Relaxed structures from a DFT study of C on O's site in Al2O3 (R-3c)

They can include metastable forms and reference structures, such as a clean host or a free molecule. Learned potentials proposed many of the starting structures, and made any amorphous part.

A periodic cell (Al76CO113, atomic moments summing to 1.2 μB), relaxed in r2SCAN:
190
Lattice="7.1392 9.6176 4.3319 11.8987 -1.3739 -4.3319 -4.7595 10.9915 -4.3319" pbc="T T T"
O 8.056 11.039 -7.667
O 7.873 8.151 -7.576
O 5.485 9.736 -7.593
Al 7.138 9.683 -6.798
Al 4.757 10.989 -6.261
Al 9.543 11.086 -6.345
Al 7.149 6.883 -6.248
O 8.788 4.216 -5.411
O 6.219 5.497 -5.415
O 10.978 5.492 -5.413
O 8.787 6.715 -5.39
O 4.034 6.76 -5.415
O 11.183 8.341 -5.395
O 1.653 8.355 -5.413
O 6.418 8.357 -5.403
O 3.841 9.617 -5.415
C 8.696 9.618 -5.415
O 1.653 10.88 -5.415
O 6.42 10.877 -5.426
O 11.184 10.897 -5.435
O 4.034 12.47 -5.414
O 8.79 12.52 -5.44
O 6.222 13.733 -5.414
O 10.98 13.748 -5.418
O 8.792 15.02 -5.418
Al 7.135 4.117 -4.572
Al 11.904 4.13 -4.576
Al 0.001 8.246 -4.571
Al 4.755 8.242 -4.569
Al 2.383 12.363 -4.57
Al 7.152 12.351 -4.581
Al 11.902 12.369 -4.575
Al 9.522 16.493 -4.571
Al 9.542 8.15 -4.485
Al 11.891 1.403 -4.124
Al 4.762 5.494 -4.093
Al 9.513 5.459 -4.083
Al -2.373 9.629 -4.09
Al 2.378 9.617 -4.089
Al 11.892 9.615 -4.093
Al 4.766 13.732 -4.09
Al 9.521 13.743 -4.097
Al 11.9 17.861 -4.093
Al 7.137 9.551 -4.032
O 8.061 -0.001 -3.251
O 10.249 1.264 -3.257
O 12.629 2.876 -3.263
O 5.681 4.119 -3.251
O 3.108 5.388 -3.256
O 0.729 6.983 -3.25
O -1.628 11.13 -3.296
O 7.873 11.083 -3.253
O 12.625 11.103 -3.251
O 0.925 12.37 -3.254
O 5.687 12.357 -3.251
O 10.44 12.362 -3.255
O 7.872 13.622 -3.252
O -1.648 13.667 -3.276
O 10.251 15.227 -3.251
O 7.869 2.85 -3.246
O 10.443 4.11 -3.246
O 7.866 5.365 -3.236
O 12.63 5.389 -3.249
O 10.249 6.943 -3.222
O 5.488 6.975 -3.242
O -1.46 8.25 -3.243
O 3.302 8.244 -3.248
O 8.055 8.195 -3.162
O 12.822 8.242 -3.244
O 0.727 9.509 -3.248
O 5.484 9.498 -3.237
O 10.269 9.48 -3.202
O 3.11 11.1 -3.249
O 3.113 13.625 -3.249
O 12.631 13.63 -3.249
O 5.491 15.219 -3.245
O 15.009 15.231 -3.245
O 8.064 16.488 -3.246
O 12.825 16.494 -3.246
O 10.251 17.752 -3.248
Al 4.759 2.749 -2.415
Al 9.521 2.741 -2.403
Al 14.276 2.786 -2.414
Al 7.13 6.839 -2.374
Al -2.379 6.868 -2.401
Al 2.38 6.872 -2.408
Al 11.906 6.866 -2.394
Al -0.006 10.996 -2.405
Al 4.758 10.992 -2.404
Al 9.525 10.981 -2.408
Al 14.275 10.992 -2.409
Al 2.382 15.109 -2.402
Al 7.143 15.11 -2.408
Al 11.904 15.116 -2.407
Al 9.52 19.236 -2.405
Al 4.761 0.001 -1.926
Al 2.384 4.132 -1.939
Al 7.142 4.11 -1.923
Al 11.897 4.121 -1.924
Al 0.001 8.244 -1.925
Al 4.759 8.24 -1.917
Al 9.509 8.232 -1.877
Al 14.279 8.245 -1.926
Al 2.378 12.365 -1.926
Al 7.14 12.363 -1.929
Al 11.898 12.366 -1.928
Al 16.655 12.362 -1.931
Al 0.007 16.49 -1.923
Al 4.761 16.487 -1.916
Al 9.521 16.488 -1.926
O 4.032 1.496 -1.099
O 6.22 2.744 -1.085
O 1.459 2.765 -1.118
O -0.729 4.019 -1.092
O 4.035 4.017 -1.092
O 8.793 4.002 -1.078
O 1.653 5.613 -1.088
O 6.411 5.596 -1.074
O 11.173 5.601 -1.073
O 15.933 5.61 -1.081
O 3.838 6.87 -1.083
O 13.359 6.873 -1.078
O 1.654 8.134 -1.084
O 6.401 8.122 -1.062
O 11.169 8.122 -1.067
O 15.929 8.133 -1.084
O 4.029 9.73 -1.082
O 8.788 9.728 -1.067
O 13.548 9.728 -1.083
O 1.459 10.993 -1.083
O 6.218 10.987 -1.086
O 10.978 10.993 -1.08
O 15.733 10.989 -1.088
O 4.032 12.254 -1.085
O 8.79 12.252 -1.089
O 13.547 12.252 -1.084
O 6.411 13.85 -1.087
O 1.655 13.853 -1.083
O 11.17 13.852 -1.087
O 3.84 15.113 -1.079
O 8.598 15.114 -1.088
O 1.654 16.378 -1.077
O 6.412 16.377 -1.081
O 4.032 17.976 -1.077
O 6.22 19.234 -1.086
O 8.597 6.851 -1.048
Al 2.371 1.385 -0.289
Al 9.518 13.74 -0.25
Al 4.759 5.497 -0.239
Al 9.523 5.483 -0.227
Al 2.377 9.621 -0.24
Al 7.135 9.614 -0.236
Al 11.899 9.617 -0.24
Al 16.656 9.622 -0.249
Al 4.76 13.74 -0.244
Al 2.382 17.864 -0.237
Al 4.768 2.753 0.23
Al 2.38 6.878 0.236
Al 11.9 6.868 0.25
Al 4.757 10.992 0.24
Al 9.518 10.992 0.238
Al 14.278 10.989 0.238
Al 2.383 15.117 0.243
Al 7.138 15.118 0.236
Al 7.143 6.863 0.259
O 5.492 4.234 1.083
O 3.307 5.511 1.08
O 8.063 5.489 1.097
O 5.491 6.757 1.091
O 10.25 6.753 1.093
O 3.11 8.357 1.083
O 7.867 8.354 1.088
O 12.63 8.355 1.086
O 5.68 9.619 1.083
O 10.441 9.618 1.083
O 3.108 10.882 1.082
O 7.866 10.882 1.078
O 12.63 10.879 1.081
O 5.487 12.48 1.075
O 10.249 12.481 1.073
O 3.301 13.739 1.082
O 8.061 13.747 1.069
O 5.487 15.003 1.082
Al 4.759 8.245 1.926
Al 9.519 8.242 1.927
Al 7.141 12.372 1.907
Al 7.136 9.622 2.401
O 8.789 9.508 3.233
O 6.401 11.113 3.227
O 6.22 8.248 3.252

A periodic cell (Al76CO113, charge +2), relaxed in r2SCAN:
190
Lattice="7.1392 9.6176 4.3319 11.8987 -1.3739 -4.3319 -4.7595 10.9915 -4.3319" pbc="T T T"
O 8.048 11.095 -7.666
O 5.482 9.757 -7.59
O 8.139 8.375 -7.221
Al 7.068 9.825 -6.775
Al 4.72 11.019 -6.258
Al 9.524 11.155 -6.31
Al 7.156 6.875 -6.186
C 9.024 9.157 -6.227
O 8.785 4.207 -5.42
O 6.223 5.502 -5.412
O 10.987 5.486 -5.42
O 8.792 6.658 -5.378
O 4.058 6.775 -5.437
O 1.665 8.36 -5.418
O 6.477 8.43 -5.385
O 3.852 9.629 -5.414
O 1.651 10.881 -5.413
O 6.453 10.893 -5.41
O 11.137 10.874 -5.416
O 4.029 12.482 -5.403
O 8.77 12.504 -5.422
O 6.216 13.747 -5.412
O 10.964 13.73 -5.435
O 8.795 15.014 -5.417
O 11.326 8.295 -5.344
Al 7.14 4.114 -4.567
Al 11.913 4.142 -4.579
Al 9.638 8.121 -4.607
Al 0.031 8.234 -4.569
Al 4.75 8.248 -4.571
Al 2.373 12.361 -4.566
Al 7.138 12.396 -4.558
Al 11.896 12.365 -4.573
Al 9.53 16.5 -4.574
Al -2.327 9.553 -4.169
Al 11.853 1.447 -4.135
Al 4.765 5.499 -4.093
Al 9.515 5.453 -4.08
Al 2.385 9.624 -4.09
Al 4.757 13.746 -4.086
Al 9.532 13.759 -4.087
Al 11.904 17.881 -4.094
Al 7.038 9.602 -3.978
Al 11.922 9.611 -4.046
O 12.628 2.883 -3.262
O 3.116 5.394 -3.264
O 12.635 5.393 -3.25
O 0.743 6.983 -3.256
O 5.501 6.998 -3.265
O 3.305 8.245 -3.255
O 8.079 8.259 -3.302
O 0.733 9.51 -3.25
O 10.239 9.496 -3.294
O 7.894 11.067 -3.31
O 10.443 12.372 -3.26
O -1.665 13.626 -3.28
O 7.876 13.624 -3.251
O 12.636 13.646 -3.254
O 10.277 15.241 -3.259
O 15.009 15.296 -3.271
O 8.072 16.491 -3.251
O 8.057 0.004 -3.247
O 10.24 1.271 -3.243
O 7.862 2.855 -3.239
O 5.681 4.127 -3.249
O 10.445 4.116 -3.242
O 7.867 5.372 -3.242
O 10.258 6.956 -3.243
O -1.45 8.235 -3.242
O 12.846 8.249 -3.217
O 5.439 9.521 -3.222
O 3.1 11.111 -3.242
O 12.627 11.113 -3.245
O 0.888 12.343 -3.235
O 5.69 12.361 -3.249
O 3.098 13.624 -3.249
O 5.487 15.23 -3.246
O 12.913 16.559 -3.237
O 10.263 17.76 -3.249
O -1.766 10.929 -2.972
Al 4.754 2.76 -2.418
Al 9.512 2.759 -2.398
Al 14.264 2.801 -2.42
Al -2.372 6.855 -2.399
Al 2.398 6.873 -2.412
Al 7.147 6.865 -2.416
Al 11.914 6.87 -2.396
Al 4.739 11.014 -2.381
Al 9.53 10.986 -2.423
Al 14.279 10.994 -2.398
Al 2.37 15.104 -2.421
Al 7.145 15.121 -2.412
Al 11.922 15.129 -2.406
Al 9.514 19.237 -2.41
Al 0.068 10.955 -2.31
Al 2.384 4.155 -1.963
Al -0.022 16.478 -1.953
Al 4.764 0.006 -1.929
Al 7.133 4.118 -1.922
Al 11.893 4.135 -1.924
Al 0.042 8.21 -1.924
Al 4.753 8.247 -1.911
Al 9.525 8.246 -1.943
Al 14.287 8.248 -1.913
Al 2.387 12.377 -1.917
Al 7.137 12.379 -1.917
Al 11.899 12.375 -1.923
Al 16.653 12.363 -1.932
Al 4.762 16.482 -1.93
Al 9.529 16.493 -1.933
O 6.2 2.734 -1.081
O 1.433 2.808 -1.141
O -0.736 4.033 -1.094
O 4.022 3.999 -1.094
O 8.783 4.012 -1.074
O 1.66 5.619 -1.095
O 6.412 5.609 -1.086
O 11.171 5.614 -1.075
O 15.959 5.607 -1.075
O 3.854 6.863 -1.089
O 8.597 6.878 -1.095
O 13.365 6.875 -1.073
O 1.687 8.13 -1.086
O 6.42 8.14 -1.097
O 11.169 8.137 -1.087
O 15.949 8.129 -1.081
O 4.035 9.737 -1.067
O 8.79 9.728 -1.102
O 13.553 9.734 -1.071
O 1.487 11.016 -1.053
O 6.228 10.995 -1.089
O 10.976 10.988 -1.098
O 15.733 10.997 -1.084
O 4.037 12.265 -1.082
O 8.79 12.252 -1.105
O 13.543 12.257 -1.079
O 1.645 13.846 -1.083
O 6.41 13.863 -1.091
O 11.175 13.863 -1.091
O 3.826 15.125 -1.078
O 8.604 15.122 -1.099
O 1.615 16.329 -1.108
O 6.411 16.39 -1.084
O 6.217 19.242 -1.065
O 3.991 1.45 -1.04
O 3.996 17.991 -1.048
Al 2.296 1.469 -0.342
Al 4.764 5.487 -0.257
Al 16.648 9.636 -0.256
Al 9.52 13.745 -0.264
Al 2.312 17.754 -0.333
Al 9.516 5.5 -0.245
Al 2.392 9.618 -0.222
Al 7.145 9.621 -0.246
Al 11.899 9.619 -0.245
Al 4.764 13.748 -0.244
Al 4.762 2.735 0.232
Al 2.386 6.882 0.231
Al 7.138 6.872 0.23
Al 11.901 6.87 0.243
Al 9.522 10.999 0.221
Al 14.269 10.996 0.246
Al 2.385 15.095 0.246
Al 7.139 15.121 0.23
Al 4.762 10.993 0.252
O 5.479 4.224 1.068
O 3.305 5.505 1.071
O 8.057 5.506 1.093
O 5.498 6.76 1.088
O 10.242 6.765 1.095
O 3.119 8.353 1.089
O 7.869 8.359 1.087
O 12.618 8.357 1.09
O 5.692 9.614 1.09
O 10.435 9.628 1.084
O 3.12 10.884 1.098
O 7.878 10.881 1.082
O 12.614 10.884 1.093
O 5.489 12.484 1.073
O 10.249 12.479 1.07
O 3.301 13.743 1.084
O 8.064 13.753 1.052
O 5.486 15.005 1.072
Al 4.759 8.243 1.917
Al 9.518 8.259 1.885
Al 7.138 12.385 1.89
Al 7.136 9.632 2.401
O 6.404 11.121 3.234
O 6.268 8.25 3.294
O 8.797 9.508 3.291

A periodic cell (Al76CO113, charge +4), relaxed in r2SCAN:
190
Lattice="7.1392 9.6176 4.3319 11.8987 -1.3739 -4.3319 -4.7595 10.9915 -4.3319" pbc="T T T"
Al 7.136 9.619 -8.229
O 7.908 8.119 -7.623
O 5.446 9.705 -7.63
O 8.063 11.034 -7.622
Al 9.528 11.081 -6.364
Al 7.168 6.891 -6.303
Al 4.737 10.947 -6.303
O 8.785 4.238 -5.419
O 6.235 5.545 -5.416
O 10.956 5.492 -5.408
O 4.057 6.801 -5.416
O 8.766 6.802 -5.412
O 1.641 8.365 -5.413
O 11.1 8.36 -5.41
O 6.473 8.515 -5.442
O 3.844 9.62 -5.415
C 7.211 9.616 -5.415
O 6.474 10.719 -5.389
O 1.639 10.879 -5.418
O 11.104 10.879 -5.419
O 4.052 12.431 -5.413
O 8.772 12.428 -5.418
O 6.232 13.681 -5.412
O 10.967 13.74 -5.425
O 8.793 14.988 -5.414
Al 7.131 4.13 -4.58
Al 11.903 4.135 -4.576
Al 0.002 8.229 -4.577
Al 2.38 12.358 -4.578
Al 11.887 12.369 -4.575
Al 9.499 16.483 -4.575
Al 9.526 8.151 -4.467
Al 4.734 8.289 -4.528
Al 7.172 12.341 -4.526
Al 11.889 1.45 -4.08
Al 9.524 5.443 -4.084
Al 4.763 5.522 -4.098
Al -2.321 9.578 -4.078
Al 2.339 9.623 -4.09
Al 11.871 9.616 -4.095
Al 4.77 13.715 -4.092
Al 9.533 13.761 -4.087
Al 11.827 17.823 -4.081
O 8.04 -0.011 -3.26
O 5.69 4.142 -3.252
O 3.116 5.41 -3.253
O 12.622 5.373 -3.252
O 0.715 6.985 -3.252
O 5.499 7.022 -3.267
O 10.188 9.498 -3.285
O 12.597 11.104 -3.252
O 5.703 12.33 -3.259
O -1.654 13.663 -3.278
O 10.264 15.245 -3.255
O 15.017 15.222 -3.257
O 8.063 16.487 -3.254
O 10.218 17.758 -3.251
O 10.256 1.219 -3.232
O 7.865 2.843 -3.247
O 12.644 2.872 -3.25
O 10.446 4.083 -3.249
O 7.881 5.359 -3.246
O 10.237 6.943 -3.221
O -1.46 8.219 -3.248
O 8.062 8.198 -3.209
O 12.782 8.242 -3.25
O 3.282 8.261 -3.24
O 0.689 9.513 -3.249
O 5.445 9.531 -3.201
O -1.709 11.113 -3.214
O 3.068 11.1 -3.244
O 7.91 11.113 -3.207
O 0.895 12.373 -3.246
O 10.449 12.393 -3.248
O 3.111 13.606 -3.248
O 7.883 13.622 -3.242
O 12.635 13.638 -3.247
O 5.498 15.198 -3.249
O 12.844 16.518 -3.239
Al 7.135 9.614 -2.6
Al 9.512 2.716 -2.399
Al 4.767 2.768 -2.412
Al 14.291 2.793 -2.411
Al -2.375 6.844 -2.408
Al 7.13 6.789 -2.419
Al 11.911 6.841 -2.404
Al 2.351 6.874 -2.416
Al -0.024 11.001 -2.403
Al 4.683 11.03 -2.417
Al 9.581 11.033 -2.419
Al 14.251 10.992 -2.406
Al 2.386 15.094 -2.405
Al 7.149 15.128 -2.414
Al 11.914 15.128 -2.405
Al 9.484 19.236 -2.405
Al 4.754 0.013 -1.928
Al 7.148 4.096 -1.926
Al 11.89 4.097 -1.918
Al 2.398 4.15 -1.936
Al -0.022 8.246 -1.925
Al 9.541 8.169 -1.884
Al 4.678 8.254 -1.914
Al 14.241 8.251 -1.93
Al 2.347 12.368 -1.925
Al 7.177 12.426 -1.91
Al 11.908 12.389 -1.925
Al 16.64 12.358 -1.927
Al 0.01 16.482 -1.928
Al 4.764 16.454 -1.929
Al 9.527 16.496 -1.921
O 6.439 8.264 -1.198
O 8.658 9.686 -1.192
O 6.312 10.899 -1.191
O 4.022 1.488 -1.089
O 6.217 2.746 -1.083
O 1.441 2.767 -1.117
O -0.741 3.977 -1.08
O 4.038 4.02 -1.083
O 8.796 3.98 -1.082
O 1.647 5.613 -1.089
O 6.405 5.636 -1.088
O 11.169 5.59 -1.087
O 15.956 5.618 -1.082
O 8.58 6.844 -1.052
O 3.835 6.88 -1.081
O 13.347 6.867 -1.088
O 1.629 8.138 -1.09
O 11.157 8.131 -1.078
O 15.915 8.116 -1.114
O 4.01 9.749 -1.055
O 13.532 9.734 -1.08
O 1.416 10.996 -1.082
O 10.945 10.971 -1.093
O 15.73 10.987 -1.088
O 4.049 12.239 -1.085
O 8.809 12.254 -1.057
O 13.541 12.259 -1.083
O 1.64 13.846 -1.081
O 6.41 13.844 -1.078
O 11.183 13.873 -1.083
O 3.832 15.1 -1.076
O 8.601 15.121 -1.092
O 1.65 16.377 -1.088
O 6.407 16.372 -1.088
O 4.044 17.974 -1.112
O 6.182 19.261 -1.075
Al 2.406 1.448 -0.283
Al 16.573 9.612 -0.254
Al 2.417 17.795 -0.256
Al 4.75 5.505 -0.243
Al 9.534 5.453 -0.235
Al 2.332 9.619 -0.239
Al 11.892 9.61 -0.238
Al 4.761 13.74 -0.239
Al 9.535 13.775 -0.242
Al 7.133 9.617 -0.12
Al 4.782 2.77 0.235
Al 2.364 6.874 0.231
Al 11.899 6.858 0.24
Al 14.25 11 0.245
Al 2.38 15.09 0.246
Al 7.138 15.121 0.233
Al 7.169 6.812 0.259
Al 4.688 10.989 0.256
Al 9.544 11.049 0.256
O 5.498 4.257 1.077
O 3.319 5.525 1.084
O 8.071 5.468 1.088
O 10.253 6.733 1.075
O 5.517 6.814 1.082
O 3.075 8.36 1.073
O 7.864 8.352 1.082
O 12.592 8.361 1.089
O 5.672 9.618 1.083
O 10.371 9.619 1.083
O 3.069 10.881 1.085
O 7.865 10.883 1.083
O 12.596 10.881 1.077
O 5.512 12.42 1.084
O 10.258 12.502 1.085
O 3.307 13.718 1.081
O 8.072 13.761 1.072
O 5.491 14.974 1.09
Al 4.69 8.245 1.908
Al 9.543 8.187 1.91
Al 7.166 12.422 1.906
Al 7.133 9.617 2.285
O 6.313 8.335 3.357
O 8.658 9.549 3.357
O 6.438 10.972 3.362

A periodic cell (Al76CO113, charge -1, atomic moments summing to 0.5 μB), relaxed in r2SCAN:
190
Lattice="7.1392 9.6176 4.3319 11.8987 -1.3739 -4.3319 -4.7595 10.9915 -4.3319" pbc="T T T"
O 8.044 11.041 -7.672
O 7.853 8.142 -7.578
O 5.479 9.744 -7.587
Al 7.146 9.706 -6.716
Al 4.725 10.996 -6.265
Al 9.554 11.005 -6.279
Al 7.136 6.901 -6.241
O 8.787 4.219 -5.412
O 6.211 5.494 -5.416
O 10.979 5.492 -5.416
O 4.006 6.746 -5.409
O 8.788 6.724 -5.399
O 6.319 8.307 -5.411
O 11.233 8.338 -5.396
O 1.639 8.35 -5.417
O 3.808 9.615 -5.417
C 8.616 9.618 -5.415
O 1.638 10.884 -5.416
O 6.319 10.927 -5.42
O 11.234 10.899 -5.434
O 4.007 12.487 -5.423
O 8.789 12.513 -5.431
O 6.213 13.738 -5.416
O 10.982 13.748 -5.413
O 8.788 15.017 -5.419
Al 7.134 4.123 -4.574
Al 11.898 4.129 -4.572
Al -0.009 8.249 -4.571
Al 4.726 8.236 -4.567
Al 9.554 8.232 -4.551
Al 7.137 12.332 -4.589
Al 2.372 12.367 -4.571
Al 11.909 12.371 -4.575
Al 9.52 16.489 -4.571
Al 11.882 1.398 -4.116
Al 4.755 5.491 -4.095
Al 9.508 5.492 -4.088
Al 7.146 9.528 -4.114
Al -2.389 9.635 -4.073
Al 2.372 9.621 -4.095
Al 11.903 9.622 -4.094
Al 4.761 13.733 -4.096
Al 9.512 13.735 -4.1
Al 11.902 17.868 -4.082
O 8.045 0 -3.252
O 10.227 1.279 -3.273
O 12.623 2.874 -3.26
O 5.674 4.117 -3.251
O 3.102 5.383 -3.253
O 0.733 9.503 -3.252
O -1.607 11.121 -3.311
O 3.112 11.102 -3.254
O 7.854 11.093 -3.253
O 0.93 12.367 -3.254
O 10.44 12.359 -3.256
O -1.644 13.645 -3.257
O 7.864 13.626 -3.253
O 10.243 15.22 -3.252
O 12.811 16.483 -3.256
O 7.861 2.856 -3.249
O 10.435 4.126 -3.249
O 7.861 5.369 -3.239
O 12.627 5.391 -3.249
O 0.726 6.98 -3.249
O 5.469 6.962 -3.227
O 10.255 6.966 -3.24
O 3.288 8.242 -3.249
O 8.044 8.194 -3.158
O 12.831 8.245 -3.242
O -1.46 8.252 -3.242
O 5.481 9.489 -3.244
O 10.293 9.489 -3.187
O 12.635 11.106 -3.246
O 5.674 12.367 -3.243
O 3.112 13.63 -3.248
O 12.626 13.629 -3.248
O 5.484 15.221 -3.248
O 15.004 15.227 -3.245
O 8.055 16.486 -3.248
O 10.245 17.75 -3.248
Al 4.751 2.747 -2.41
Al 9.515 2.75 -2.407
Al 14.271 2.754 -2.408
Al 7.124 6.845 -2.382
Al -2.387 6.876 -2.398
Al 2.378 6.867 -2.406
Al 11.901 6.873 -2.401
Al 0.003 10.989 -2.404
Al 4.765 10.982 -2.415
Al 9.511 10.976 -2.426
Al 14.278 10.991 -2.407
Al 2.378 15.11 -2.4
Al 7.134 15.107 -2.41
Al 11.896 15.116 -2.405
Al 9.507 19.232 -2.405
Al 4.749 0.003 -1.925
Al 2.379 4.128 -1.937
Al 7.136 4.114 -1.925
Al 11.894 4.12 -1.925
Al 0.008 8.241 -1.923
Al 4.76 8.24 -1.923
Al 9.502 8.231 -1.912
Al 14.276 8.244 -1.925
Al 2.385 12.367 -1.927
Al 7.137 12.358 -1.939
Al 11.893 12.359 -1.928
Al 16.654 12.364 -1.93
Al 0.002 16.49 -1.921
Al 4.758 16.491 -1.919
Al 9.509 16.483 -1.929
O 4.023 1.499 -1.097
O 6.212 2.748 -1.084
O 1.455 2.767 -1.114
O -0.731 4.022 -1.094
O 4.028 4.016 -1.087
O 8.786 4.011 -1.08
O 1.649 5.61 -1.087
O 6.407 5.595 -1.071
O 11.17 5.603 -1.078
O 15.928 5.61 -1.082
O 3.835 6.866 -1.08
O 8.596 6.851 -1.053
O 13.357 6.87 -1.079
O 1.66 8.126 -1.083
O 6.395 8.117 -1.057
O 11.165 8.12 -1.07
O 15.923 8.133 -1.082
O 4.029 9.726 -1.082
O 8.787 9.728 -1.073
O 13.544 9.728 -1.083
O 1.484 10.992 -1.084
O 6.216 10.987 -1.083
O 10.973 10.994 -1.077
O 15.729 10.991 -1.088
O 4.032 12.253 -1.084
O 8.787 12.252 -1.092
O 13.545 12.254 -1.083
O 6.408 13.849 -1.088
O 11.163 13.845 -1.088
O 1.663 13.858 -1.081
O 3.84 15.116 -1.078
O 8.589 15.111 -1.088
O 1.653 16.379 -1.078
O 6.407 16.376 -1.079
O 4.028 17.974 -1.076
O 6.212 19.233 -1.09
Al 2.362 1.386 -0.254
Al 4.755 5.494 -0.235
Al 9.52 5.488 -0.23
Al 2.381 9.616 -0.239
Al 7.135 9.611 -0.243
Al 11.892 9.615 -0.243
Al 16.656 9.62 -0.245
Al 4.759 13.739 -0.244
Al 9.512 13.736 -0.25
Al 2.378 17.87 -0.228
Al 4.76 2.747 0.237
Al 2.38 6.871 0.241
Al 11.893 6.869 0.244
Al 4.76 10.991 0.235
Al 9.514 10.991 0.232
Al 14.27 10.992 0.238
Al 2.382 15.119 0.245
Al 7.132 15.115 0.236
Al 7.141 6.866 0.255
O 5.487 4.232 1.085
O 3.3 5.498 1.084
O 8.059 5.49 1.096
O 5.488 6.755 1.091
O 10.246 6.755 1.093
O 3.112 8.354 1.085
O 7.864 8.355 1.09
O 12.622 8.355 1.083
O 5.679 9.617 1.083
O 10.436 9.618 1.082
O 3.113 10.88 1.085
O 7.863 10.879 1.076
O 12.622 10.879 1.081
O 5.486 12.481 1.074
O 10.243 12.48 1.073
O 3.301 13.74 1.082
O 8.055 13.745 1.071
O 5.483 15.007 1.083
Al 4.759 8.244 1.93
Al 9.514 8.244 1.933
Al 7.139 12.368 1.911
Al 7.134 9.623 2.408
O 6.213 8.248 3.249
O 8.786 9.507 3.239
O 6.394 11.116 3.222
